Relaxed structures: CrTi2NbN4

One point defect at a time was put into CrTi2NbN4: N vacancy (next to 6 Ti); N interstitial. The perfect cell has 32 atoms. Its lattice was held, and the atoms relaxed.

A neutral N vacancy (next to 6 Ti) in CrTi2NbN4 (R3m), 32-atom cell, spin-polarized, relaxed in r2SCAN:
{"group": "R3m", "cell": {"a": 6.016, "c": 29.6}, "sites": [["Cr", "3a", 0, 0, 0.498], ["Cr", "9b", 0.1668, 0.3336, 0.8302], ["N", "3a", 0, 0, 0.125], ["N", "3a", 0, 0, 0.6269], ["N", "3a", 0, 0, 0.8676], ["N", "9b", 0.0016, 0.5008, 0.1251], ["N", "9b", 0.1673, 0.3347, 0.7098], ["N", "9b", 0.1675, 0.3351, 0.2043], ["N", "9b", 0.1703, 0.3406, 0.9635], ["Nb", "3a", 0, 0, 0.2497], ["Nb", "9b", 0.177, 0.354, 0.5838], ["Ti", "3a", 0, 0, 0.0011], ["Ti", "3a", 0, 0, 0.7499], ["Ti", "9b", 0.0088, 0.5044, 0.7513], ["Ti", "9b", 0.1722, 0.3443, 0.3335]]}

A neutral N vacancy (next to 6 Ti) in CrTi2NbN4 (R3m), 32-atom cell, spin-polarized, relaxed in PBEsol:
{"group": "R3m", "cell": {"a": 6.0, "c": 28.88}, "sites": [["Cr", "3a", 0, 0, 0.4956], ["Cr", "9b", 0.0003, 0.5001, 0.4961], ["N", "3a", 0, 0, 0.1264], ["N", "3a", 0, 0, 0.6268], ["N", "3a", 0, 0, 0.8685], ["N", "9b", 0.0016, 0.5008, 0.1263], ["N", "9b", 0.1671, 0.3342, 0.7103], ["N", "9b", 0.1679, 0.3358, 0.2035], ["N", "9b", 0.1696, 0.3392, 0.9623], ["Nb", "3a", 0, 0, 0.249], ["Nb", "9b", 0.1717, 0.3433, 0.583], ["Ti", "3a", 0, 0, 0.0001], ["Ti", "3a", 0, 0, 0.7527], ["Ti", "9b", 0.0111, 0.5055, 0.7535], ["Ti", "9b", 0.1723, 0.3446, 0.3329]]}

A neutral N interstitial in CrTi2NbN4 (R3m), 32-atom cell, spin-polarized, relaxed in r2SCAN:
{"group": "R3m", "cell": {"a": 6.016, "c": 29.6}, "sites": [["Cr", "3a", 0, 0, 0.9982], ["Cr", "9b", 0.1691, 0.3383, 0.3278], ["N", "3a", 0, 0, 0.0604], ["N", "3a", 0, 0, 0.136], ["N", "3a", 0, 0, 0.374], ["N", "3a", 0, 0, 0.6231], ["N", "3a", 0, 0, 0.877], ["N", "9b", 0.0002, 0.5001, 0.8773], ["N", "9b", 0.0043, 0.5021, 0.1288], ["N", "9b", 0.0062, 0.5031, 0.6251], ["N", "9b", 0.0419, 0.5209, 0.3651], ["Nb", "3a", 0, 0, 0.7485], ["Nb", "9b", 0.1685, 0.337, 0.0847], ["Ti", "3a", 0, 0, 0.2506], ["Ti", "3a", 0, 0, 0.504], ["Ti", "9b", 0.0023, 0.5011, 0.5039], ["Ti", "9b", 0.1687, 0.3374, 0.5834]]}

A neutral N interstitial in CrTi2NbN4 (R3m), 32-atom cell, spin-polarized, relaxed in PBEsol:
{"group": "R3m", "cell": {"a": 6.0, "c": 28.88}, "sites": [["Cr", "3a", 0, 0, 0.9855], ["Cr", "9b", 0.1683, 0.3366, 0.33], ["N", "3a", 0, 0, 0.0486], ["N", "3a", 0, 0, 0.1316], ["N", "3a", 0, 0, 0.3717], ["N", "3a", 0, 0, 0.6252], ["N", "3a", 0, 0, 0.8768], ["N", "9b", 0.001, 0.5005, 0.8776], ["N", "9b", 0.0135, 0.5067, 0.1283], ["N", "9b", 0.0621, 0.5311, 0.3708], ["N", "9b", 0.1677, 0.3353, 0.9603], ["Nb", "3a", 0, 0, 0.7542], ["Nb", "9b", 0.0057, 0.5029, 0.7487], ["Ti", "3a", 0, 0, 0.2517], ["Ti", "3a", 0, 0, 0.5035], ["Ti", "9b", 0.0028, 0.5014, 0.5026], ["Ti", "9b", 0.167, 0.3341, 0.5854]]}
